Relaxed structures: In4N3As

In In4N3As, every As atom was replaced by P or Sb. Each began in the structure of In4N3As, and the atoms and the lattice relaxed within its symmetry.

In4N3As (P3m1), relaxed in BEEF-vdW (VASP):
{"group": "P3m1", "cell": {"a": 3.74, "c": 12.681}, "sites": [["As", "1b", "1/3", "2/3", 0.68], ["In", "1b", "1/3", "2/3", 0.0161], ["In", "1b", "1/3", "2/3", 0.463], ["In", "1c", "2/3", "1/3", 0.2394], ["In", "1c", "2/3", "1/3", 0.7922], ["N", "1b", "1/3", "2/3", 0.1901], ["N", "1c", "2/3", "1/3", 0.4151], ["N", "1c", "2/3", "1/3", 0.9642]]}

In4N3As (P3m1), relaxed in r2SCAN+D3(BJ) (our DFT code):
{"group": "P3m1", "cell": {"a": 3.676, "c": 12.34}, "sites": [["As", "1b", "1/3", "2/3", 0.6797], ["In", "1b", "1/3", "2/3", 0.0154], ["In", "1b", "1/3", "2/3", 0.4637], ["In", "1c", "2/3", "1/3", 0.2392], ["In", "1c", "2/3", "1/3", 0.7906], ["N", "1b", "1/3", "2/3", 0.191], ["N", "1c", "2/3", "1/3", 0.4159], ["N", "1c", "2/3", "1/3", 0.9646]]}

In4N3As (P3m1), relaxed in HSE06 (our DFT code):
{"group": "P3m1", "cell": {"a": 3.687, "c": 12.319}, "sites": [["As", "1b", "1/3", "2/3", 0.6807], ["In", "1b", "1/3", "2/3", 0.0149], ["In", "1b", "1/3", "2/3", 0.4644], ["In", "1c", "2/3", "1/3", 0.2392], ["In", "1c", "2/3", "1/3", 0.7897], ["N", "1b", "1/3", "2/3", 0.1907], ["N", "1c", "2/3", "1/3", 0.4158], ["N", "1c", "2/3", "1/3", 0.9645]]}

In4N3As (P3m1), relaxed in HSEsol+SOC (our DFT code):
{"group": "P3m1", "cell": {"a": 3.652, "c": 12.224}, "sites": [["As", "1b", "1/3", "2/3", 0.6801], ["In", "1b", "1/3", "2/3", 0.015], ["In", "1b", "1/3", "2/3", 0.4644], ["In", "1c", "2/3", "1/3", 0.2392], ["In", "1c", "2/3", "1/3", 0.7899], ["N", "1b", "1/3", "2/3", 0.1908], ["N", "1c", "2/3", "1/3", 0.4159], ["N", "1c", "2/3", "1/3", 0.9646]]}

In4N3P (P3m1), relaxed in BEEF-vdW (VASP):
{"group": "P3m1", "cell": {"a": 3.73, "c": 12.359}, "sites": [["In", "1b", "1/3", "2/3", 0.0119], ["In", "1b", "1/3", "2/3", 0.4726], ["In", "1c", "2/3", "1/3", 0.2417], ["In", "1c", "2/3", "1/3", 0.7812], ["N", "1b", "1/3", "2/3", 0.1901], ["N", "1c", "2/3", "1/3", 0.4205], ["N", "1c", "2/3", "1/3", 0.9588], ["P", "1b", "1/3", "2/3", 0.6832]]}

In4N3P (P3m1), relaxed in r2SCAN+D3(BJ) (our DFT code):
{"group": "P3m1", "cell": {"a": 3.664, "c": 12.111}, "sites": [["In", "1b", "1/3", "2/3", 0.012], ["In", "1b", "1/3", "2/3", 0.4714], ["In", "1c", "2/3", "1/3", 0.2411], ["In", "1c", "2/3", "1/3", 0.7821], ["N", "1b", "1/3", "2/3", 0.1906], ["N", "1c", "2/3", "1/3", 0.4202], ["N", "1c", "2/3", "1/3", 0.9602], ["P", "1b", "1/3", "2/3", 0.6825]]}

In4N3P (P3m1), relaxed in HSE06 (our DFT code):
{"group": "P3m1", "cell": {"a": 3.67, "c": 12.113}, "sites": [["In", "1b", "1/3", "2/3", 0.0119], ["In", "1b", "1/3", "2/3", 0.4716], ["In", "1c", "2/3", "1/3", 0.2411], ["In", "1c", "2/3", "1/3", 0.7818], ["N", "1b", "1/3", "2/3", 0.1904], ["N", "1c", "2/3", "1/3", 0.42], ["N", "1c", "2/3", "1/3", 0.9601], ["P", "1b", "1/3", "2/3", 0.683]]}

In4N3P (P3m1), relaxed in HSEsol+SOC (our DFT code):
{"group": "P3m1", "cell": {"a": 3.636, "c": 12.028}, "sites": [["In", "1b", "1/3", "2/3", 0.0121], ["In", "1b", "1/3", "2/3", 0.4713], ["In", "1c", "2/3", "1/3", 0.2411], ["In", "1c", "2/3", "1/3", 0.7823], ["N", "1b", "1/3", "2/3", 0.1905], ["N", "1c", "2/3", "1/3", 0.4199], ["N", "1c", "2/3", "1/3", 0.9603], ["P", "1b", "1/3", "2/3", 0.6825]]}

In4N3Sb (P3m1), unstable to distortion according to a learned potential, relaxed in r2SCAN (our DFT code):
{"group": "P3m1", "cell": {"a": 3.475, "c": 15.416}, "sites": [["In", "1b", "1/3", "2/3", 0.0497], ["In", "1b", "1/3", "2/3", 0.4292], ["In", "1c", "2/3", "1/3", 0.2383], ["In", "1c", "2/3", "1/3", 0.8589], ["N", "1b", "1/3", "2/3", 0.1894], ["N", "1c", "2/3", "1/3", 0.001], ["N", "1c", "2/3", "1/3", 0.3778], ["Sb", "1b", "1/3", "2/3", 0.6159]]}

In4N3Sb (P3m1), unstable to distortion according to a learned potential, relaxed in PBEsol (our DFT code):
{"group": "P3m1", "cell": {"a": 3.472, "c": 14.663}, "sites": [["In", "1b", "1/3", "2/3", 0.0413], ["In", "1b", "1/3", "2/3", 0.4387], ["In", "1c", "2/3", "1/3", 0.2387], ["In", "1c", "2/3", "1/3", 0.8408], ["N", "1b", "1/3", "2/3", 0.1881], ["N", "1c", "2/3", "1/3", 0.3857], ["N", "1c", "2/3", "1/3", 0.9908], ["Sb", "1b", "1/3", "2/3", 0.6359]]}

In4N3Sb (P3m1), unstable to distortion according to a learned potential, relaxed in BEEF-vdW (VASP):
{"group": "P3m1", "cell": {"a": 3.543, "c": 15.455}, "sites": [["In", "1b", "1/3", "2/3", 0.0478], ["In", "1b", "1/3", "2/3", 0.4309], ["In", "1c", "2/3", "1/3", 0.2381], ["In", "1c", "2/3", "1/3", 0.8541], ["N", "1b", "1/3", "2/3", 0.1896], ["N", "1c", "2/3", "1/3", 0.3797], ["N", "1c", "2/3", "1/3", 0.9993], ["Sb", "1b", "1/3", "2/3", 0.6205]]}

In4N3Sb (P3m1), unstable to distortion according to a learned potential, relaxed in r2SCAN+D3(BJ) (our DFT code):
{"group": "P3m1", "cell": {"a": 3.461, "c": 15.15}, "sites": [["In", "1b", "1/3", "2/3", 0.0471], ["In", "1b", "1/3", "2/3", 0.4327], ["In", "1c", "2/3", "1/3", 0.2387], ["In", "1c", "2/3", "1/3", 0.8531], ["N", "1b", "1/3", "2/3", 0.1888], ["N", "1c", "2/3", "1/3", 0.3803], ["N", "1c", "2/3", "1/3", 0.9974], ["Sb", "1b", "1/3", "2/3", 0.622]]}

In4N3Sb (P3m1), unstable to distortion according to a learned potential, relaxed in HSE06 (our DFT code):
{"group": "P3m1", "cell": {"a": 3.47, "c": 15.195}, "sites": [["In", "1b", "1/3", "2/3", 0.0479], ["In", "1b", "1/3", "2/3", 0.4309], ["In", "1c", "2/3", "1/3", 0.2382], ["In", "1c", "2/3", "1/3", 0.8549], ["N", "1b", "1/3", "2/3", 0.1893], ["N", "1c", "2/3", "1/3", 0.3796], ["N", "1c", "2/3", "1/3", 0.9989], ["Sb", "1b", "1/3", "2/3", 0.6203]]}

In4N3Sb (P3m1), unstable to distortion according to a learned potential, relaxed in HSEsol+SOC (our DFT code):
{"group": "P3m1", "cell": {"a": 3.437, "c": 14.957}, "sites": [["In", "1b", "1/3", "2/3", 0.0464], ["In", "1b", "1/3", "2/3", 0.4329], ["In", "1c", "2/3", "1/3", 0.2385], ["In", "1c", "2/3", "1/3", 0.8517], ["N", "1b", "1/3", "2/3", 0.1889], ["N", "1c", "2/3", "1/3", 0.381], ["N", "1c", "2/3", "1/3", 0.9968], ["Sb", "1b", "1/3", "2/3", 0.6237]]}

In4N3Sb (P3m1), held on the lattice of In4N3As, relaxed in r2SCAN (our DFT code):
{"group": "P3m1", "cell": {"a": 3.69, "c": 12.385}, "sites": [["In", "1b", "1/3", "2/3", 0.021], ["In", "1b", "1/3", "2/3", 0.4448], ["In", "1c", "2/3", "1/3", 0.2333], ["In", "1c", "2/3", "1/3", 0.8074], ["N", "1b", "1/3", "2/3", 0.1946], ["N", "1c", "2/3", "1/3", 0.4078], ["N", "1c", "2/3", "1/3", 0.9781], ["Sb", "1b", "1/3", "2/3", 0.673]]}

In4N3Sb (P3m1), held on the lattice of In4N3As, relaxed in PBEsol (our DFT code):
{"group": "P3m1", "cell": {"a": 3.67, "c": 12.386}, "sites": [["In", "1b", "1/3", "2/3", 0.0218], ["In", "1b", "1/3", "2/3", 0.4432], ["In", "1c", "2/3", "1/3", 0.233], ["In", "1c", "2/3", "1/3", 0.8094], ["N", "1b", "1/3", "2/3", 0.1951], ["N", "1c", "2/3", "1/3", 0.4073], ["N", "1c", "2/3", "1/3", 0.9799], ["Sb", "1b", "1/3", "2/3", 0.6704]]}

In4N3Sb (P3m1), held on the lattice of In4N3As, relaxed in BEEF-vdW (VASP):
{"group": "P3m1", "cell": {"a": 3.744, "c": 12.649}, "sites": [["In", "1b", "1/3", "2/3", 0.0216], ["In", "1b", "1/3", "2/3", 0.4442], ["In", "1c", "2/3", "1/3", 0.2336], ["In", "1c", "2/3", "1/3", 0.8089], ["N", "1b", "1/3", "2/3", 0.1939], ["N", "1c", "2/3", "1/3", 0.4071], ["N", "1c", "2/3", "1/3", 0.9783], ["Sb", "1b", "1/3", "2/3", 0.6723]]}

In4N3Sb (P3m1), held on the lattice of In4N3As, relaxed in r2SCAN+D3(BJ) (our DFT code):
{"group": "P3m1", "cell": {"a": 3.676, "c": 12.338}, "sites": [["In", "1b", "1/3", "2/3", 0.021], ["In", "1b", "1/3", "2/3", 0.4447], ["In", "1c", "2/3", "1/3", 0.2332], ["In", "1c", "2/3", "1/3", 0.8074], ["N", "1b", "1/3", "2/3", 0.1949], ["N", "1c", "2/3", "1/3", 0.4079], ["N", "1c", "2/3", "1/3", 0.9785], ["Sb", "1b", "1/3", "2/3", 0.6724]]}

In4N3Sb (P3m1), held on the lattice of In4N3As, relaxed in HSE06 (our DFT code):
{"group": "P3m1", "cell": {"a": 3.68, "c": 12.358}, "sites": [["In", "1b", "1/3", "2/3", 0.0208], ["In", "1b", "1/3", "2/3", 0.4455], ["In", "1c", "2/3", "1/3", 0.2337], ["In", "1c", "2/3", "1/3", 0.8069], ["N", "1b", "1/3", "2/3", 0.1941], ["N", "1c", "2/3", "1/3", 0.408], ["N", "1c", "2/3", "1/3", 0.9774], ["Sb", "1b", "1/3", "2/3", 0.6736]]}

In4N3Sb (P3m1), held on the lattice of In4N3As, relaxed in HSEsol+SOC (our DFT code):
{"group": "P3m1", "cell": {"a": 3.646, "c": 12.258}, "sites": [["In", "1b", "1/3", "2/3", 0.0209], ["In", "1b", "1/3", "2/3", 0.4454], ["In", "1c", "2/3", "1/3", 0.2335], ["In", "1c", "2/3", "1/3", 0.807], ["N", "1b", "1/3", "2/3", 0.1944], ["N", "1c", "2/3", "1/3", 0.4081], ["N", "1c", "2/3", "1/3", 0.9779], ["Sb", "1b", "1/3", "2/3", 0.6728]]}
